Relaxed structures: TiPt4Se5Te5

In TiPt4Se5Te5, one Te atom in 15 (site 2 of 5) was replaced by S or Br. All runs used one cell of 45 atoms, in which the atoms and the lattice relaxed.

TiPt4Se5Te5 (P3m1), spin-polarized, relaxed in r2SCAN+D3(BJ):
{"group": "P3m1", "cell": {"a": 3.851, "c": 27.7}, "sites": [["Pt", "1a", 0, 0, 0.005], ["Pt", "1a", 0, 0, 0.1928], ["Pt", "1a", 0, 0, 0.4083], ["Pt", "1a", 0, 0, 0.5861], ["Se", "1b", "1/3", "2/3", 0.4546], ["Se", "1b", "1/3", "2/3", 0.857], ["Se", "1c", "2/3", "1/3", 0.1466], ["Se", "1c", "2/3", "1/3", 0.5399], ["Se", "1c", "2/3", "1/3", 0.9583], ["Te", "1b", "1/3", "2/3", 0.0551], ["Te", "1b", "1/3", "2/3", 0.2443], ["Te", "1b", "1/3", "2/3", 0.637], ["Te", "1c", "2/3", "1/3", 0.3573], ["Te", "1c", "2/3", "1/3", 0.7475], ["Ti", "1a", 0, 0, 0.8099]]}

TiPt4Se5Te5 (P3m1), spin-polarized, relaxed in rVV10:
{"group": "P3m1", "cell": {"a": 3.943, "c": 27.537}, "sites": [["Pt", "1a", 0, 0, 0.4126], ["Pt", "1a", 0, 0, 0.5937], ["Pt", "1a", 0, 0, 0.8044], ["Pt", "1a", 0, 0, 0.9963], ["Se", "1b", "1/3", "2/3", 0.044], ["Se", "1b", "1/3", "2/3", 0.4602], ["Se", "1b", "1/3", "2/3", 0.852], ["Se", "1c", "2/3", "1/3", 0.1432], ["Se", "1c", "2/3", "1/3", 0.546], ["Te", "1b", "1/3", "2/3", 0.2537], ["Te", "1b", "1/3", "2/3", 0.6458], ["Te", "1c", "2/3", "1/3", 0.3606], ["Te", "1c", "2/3", "1/3", 0.7519], ["Te", "1c", "2/3", "1/3", 0.9448], ["Ti", "1a", 0, 0, 0.1906]]}

TiPt4Se5Te5 (P3m1), spin-polarized, relaxed in HSE06+D3(BJ) (doubtful: it relaxed to a cell whose proportions differ from the given one's by over 8%):
{"group": "P3m1", "cell": {"a": 3.832, "c": 25.438}, "sites": [["Pt", "1a", 0, 0, 0.4149], ["Pt", "1a", 0, 0, 0.5966], ["Pt", "1a", 0, 0, 0.8014], ["Pt", "1a", 0, 0, 0.9932], ["Se", "1b", "1/3", "2/3", 0.0426], ["Se", "1b", "1/3", "2/3", 0.4639], ["Se", "1b", "1/3", "2/3", 0.8507], ["Se", "1c", "2/3", "1/3", 0.1412], ["Se", "1c", "2/3", "1/3", 0.5471], ["Te", "1b", "1/3", "2/3", 0.2584], ["Te", "1b", "1/3", "2/3", 0.6505], ["Te", "1c", "2/3", "1/3", 0.3607], ["Te", "1c", "2/3", "1/3", 0.7469], ["Te", "1c", "2/3", "1/3", 0.9396], ["Ti", "1a", 0, 0, 0.1922]]}

S substituting for Te (site 2 of 5) in TiPt4Se5Te5 (P3m1), 1 in 15, spin-polarized, relaxed in r2SCAN+D3(BJ):
{"group": "P31m", "cell": {"a": 6.641, "c": 27.644}, "sites": [["Pt", "3c", 0, 0.3235, 0.4042], ["Pt", "3c", 0, 0.3331, 0.5838], ["Pt", "3c", 0, 0.3334, 0.0064], ["Pt", "3c", 0, 0.3348, 0.1967], ["S", "1a", 0, 0, 0.3639], ["Se", "1a", 0, 0, 0.1504], ["Se", "1a", 0, 0, 0.537], ["Se", "1a", 0, 0, 0.9593], ["Se", "2b", "1/3", "2/3", 0.1499], ["Se", "2b", "1/3", "2/3", 0.5373], ["Se", "2b", "1/3", "2/3", 0.9592], ["Se", "3c", 0, 0.6576, 0.4501], ["Se", "3c", 0, 0.6668, 0.8575], ["Te", "1a", 0, 0, 0.7473], ["Te", "2b", "1/3", "2/3", 0.3533], ["Te", "2b", "1/3", "2/3", 0.7473], ["Te", "3c", 0, 0.6664, 0.6352], ["Te", "3c", 0, 0.6668, 0.057], ["Te", "3c", 0, 0.6698, 0.2485], ["Ti", "3c", 0, 0.3335, 0.8101]]}

S substituting for Te (site 2 of 5) in TiPt4Se5Te5 (P3m1), 1 in 15, spin-polarized, relaxed in rVV10:
{"group": "P31m", "cell": {"a": 6.794, "c": 27.536}, "sites": [["Pt", "3c", 0, 0.3231, 0.4035], ["Pt", "3c", 0, 0.3329, 0.5855], ["Pt", "3c", 0, 0.3334, 0.0047], ["Pt", "3c", 0, 0.3352, 0.1981], ["S", "1a", 0, 0, 0.3623], ["Se", "1a", 0, 0, 0.1507], ["Se", "1a", 0, 0, 0.5376], ["Se", "1a", 0, 0, 0.9567], ["Se", "2b", "1/3", "2/3", 0.15], ["Se", "2b", "1/3", "2/3", 0.5377], ["Se", "2b", "1/3", "2/3", 0.9566], ["Se", "3c", 0, 0.6572, 0.4507], ["Se", "3c", 0, 0.6666, 0.8571], ["Te", "1a", 0, 0, 0.7458], ["Te", "2b", "1/3", "2/3", 0.3515], ["Te", "2b", "1/3", "2/3", 0.7458], ["Te", "3c", 0, 0.6663, 0.6379], ["Te", "3c", 0, 0.6667, 0.0566], ["Te", "3c", 0, 0.6699, 0.2511], ["Ti", "3c", 0, 0.3332, 0.8093]]}

S substituting for Te (site 2 of 5) in TiPt4Se5Te5 (P3m1), 1 in 15, spin-polarized, relaxed in HSE06+D3(BJ):
{"group": "P31m", "cell": {"a": 6.601, "c": 25.491}, "sites": [["Pt", "3c", 0, 0.3224, 0.4016], ["Pt", "3c", 0, 0.3329, 0.5839], ["Pt", "3c", 0, 0.3335, 0.0072], ["Pt", "3c", 0, 0.3361, 0.2003], ["S", "1a", 0, 0, 0.3581], ["Se", "1a", 0, 0, 0.1516], ["Se", "1a", 0, 0, 0.5342], ["Se", "1a", 0, 0, 0.9575], ["Se", "2b", "1/3", "2/3", 0.1505], ["Se", "2b", "1/3", "2/3", 0.5347], ["Se", "2b", "1/3", "2/3", 0.9575], ["Se", "3c", 0, 0.6569, 0.4506], ["Se", "3c", 0, 0.6681, 0.8587], ["Te", "1a", 0, 0, 0.7412], ["Te", "2b", "1/3", "2/3", 0.3482], ["Te", "2b", "1/3", "2/3", 0.7409], ["Te", "3c", 0, 0.6665, 0.6385], ["Te", "3c", 0, 0.6667, 0.0612], ["Te", "3c", 0, 0.671, 0.2553], ["Ti", "3c", 0, 0.3353, 0.8073]]}

Br substituting for Te (site 2 of 5) in TiPt4Se5Te5 (P3m1), 1 in 15, spin-polarized, relaxed in r2SCAN+D3(BJ):
{"group": "P31m", "cell": {"a": 6.657, "c": 27.745}, "sites": [["Br", "1a", 0, 0, 0.3521], ["Pt", "3c", 0, 0.3334, 0.005], ["Pt", "3c", 0, 0.334, 0.1923], ["Pt", "3c", 0, 0.3346, 0.5861], ["Pt", "3c", 0, 0.3357, 0.4102], ["Se", "1a", 0, 0, 0.1461], ["Se", "1a", 0, 0, 0.5381], ["Se", "1a", 0, 0, 0.9581], ["Se", "2b", "1/3", "2/3", 0.1462], ["Se", "2b", "1/3", "2/3", 0.5404], ["Se", "2b", "1/3", "2/3", 0.9582], ["Se", "3c", 0, 0.6673, 0.857], ["Se", "3c", 0, 0.6686, 0.455], ["Te", "1a", 0, 0, 0.7473], ["Te", "2b", "1/3", "2/3", 0.3591], ["Te", "2b", "1/3", "2/3", 0.7476], ["Te", "3c", 0, 0.6665, 0.244], ["Te", "3c", 0, 0.6666, 0.0551], ["Te", "3c", 0, 0.6676, 0.6371], ["Ti", "3c", 0, 0.3345, 0.8099]]}

Br substituting for Te (site 2 of 5) in TiPt4Se5Te5 (P3m1), 1 in 15, spin-polarized, relaxed in rVV10:
{"group": "P31m", "cell": {"a": 6.809, "c": 27.702}, "sites": [["Br", "1a", 0, 0, 0.3477], ["Pt", "3c", 0, 0.3334, 0.0036], ["Pt", "3c", 0, 0.334, 0.1948], ["Pt", "3c", 0, 0.335, 0.5874], ["Pt", "3c", 0, 0.3359, 0.4086], ["Se", "1a", 0, 0, 0.1472], ["Se", "1a", 0, 0, 0.5379], ["Se", "1a", 0, 0, 0.9558], ["Se", "2b", "1/3", "2/3", 0.1476], ["Se", "2b", "1/3", "2/3", 0.5405], ["Se", "2b", "1/3", "2/3", 0.956], ["Se", "3c", 0, 0.6676, 0.8568], ["Se", "3c", 0, 0.6713, 0.4545], ["Te", "1a", 0, 0, 0.7463], ["Te", "2b", "1/3", "2/3", 0.3567], ["Te", "2b", "1/3", "2/3", 0.7466], ["Te", "3c", 0, 0.6658, 0.2473], ["Te", "3c", 0, 0.6666, 0.055], ["Te", "3c", 0, 0.6684, 0.6393], ["Ti", "3c", 0, 0.335, 0.8095]]}

Br substituting for Te (site 2 of 5) in TiPt4Se5Te5 (P3m1), 1 in 15, spin-polarized, relaxed in HSE06+D3(BJ):
{"group": "P31m", "cell": {"a": 6.614, "c": 25.759}, "sites": [["Br", "1a", 0, 0, 0.3478], ["Pt", "3c", 0, 0.3335, 0.006], ["Pt", "3c", 0, 0.3346, 0.5857], ["Pt", "3c", 0, 0.3347, 0.1963], ["Pt", "3c", 0, 0.3355, 0.4068], ["Se", "1a", 0, 0, 0.1476], ["Se", "1a", 0, 0, 0.5348], ["Se", "1a", 0, 0, 0.9569], ["Se", "2b", "1/3", "2/3", 0.1478], ["Se", "2b", "1/3", "2/3", 0.5376], ["Se", "2b", "1/3", "2/3", 0.9571], ["Se", "3c", 0, 0.6675, 0.8584], ["Se", "3c", 0, 0.6693, 0.4544], ["Te", "1a", 0, 0, 0.7419], ["Te", "2b", "1/3", "2/3", 0.3531], ["Te", "2b", "1/3", "2/3", 0.7423], ["Te", "3c", 0, 0.667, 0.0592], ["Te", "3c", 0, 0.6672, 0.2509], ["Te", "3c", 0, 0.668, 0.6394], ["Ti", "3c", 0, 0.3349, 0.8079]]}
